Relaxed structures: WMoP2Cl2

Hydrostatic pressure was applied to WMoP2Cl2. The atoms and the lattice relaxed at each pressure.

WMoP2Cl2 (P-6m2), unstable to distortion according to a learned potential, relaxed in PBE+D3(BJ) (VASP):
{"group": "P-6m2", "cell": {"a": 3.007, "c": 12.848}, "sites": [["Cl", "2i", "2/3", "1/3", 0.3573], ["Mo", "1e", "2/3", "1/3", 0], ["P", "2h", "1/3", "2/3", 0.1364], ["W", "1d", "1/3", "2/3", 0.5]]}

WMoP2Cl2 (P-6m2), at 1.5 GPa, relaxed in PBE+D3(BJ) (VASP):
{"group": "P-6m2", "cell": {"a": 2.996, "c": 12.667}, "sites": [["Cl", "2i", "2/3", "1/3", 0.3554], ["Mo", "1e", "2/3", "1/3", 0], ["P", "2h", "1/3", "2/3", 0.1381], ["W", "1d", "1/3", "2/3", 0.5]]}

WMoP2Cl2 (P-6m2), at 3 GPa, relaxed in PBE+D3(BJ) (VASP):
{"group": "P-6m2", "cell": {"a": 2.984, "c": 12.52}, "sites": [["Cl", "2i", "2/3", "1/3", 0.3538], ["Mo", "1e", "2/3", "1/3", 0], ["P", "2h", "1/3", "2/3", 0.1395], ["W", "1d", "1/3", "2/3", 0.5]]}

WMoP2Cl2 (P-6m2), at 6 GPa, relaxed in PBE+D3(BJ) (VASP):
{"group": "P-6m2", "cell": {"a": 2.964, "c": 12.289}, "sites": [["Cl", "2i", "2/3", "1/3", 0.3513], ["Mo", "1e", "2/3", "1/3", 0], ["P", "2h", "1/3", "2/3", 0.1419], ["W", "1d", "1/3", "2/3", 0.5]]}
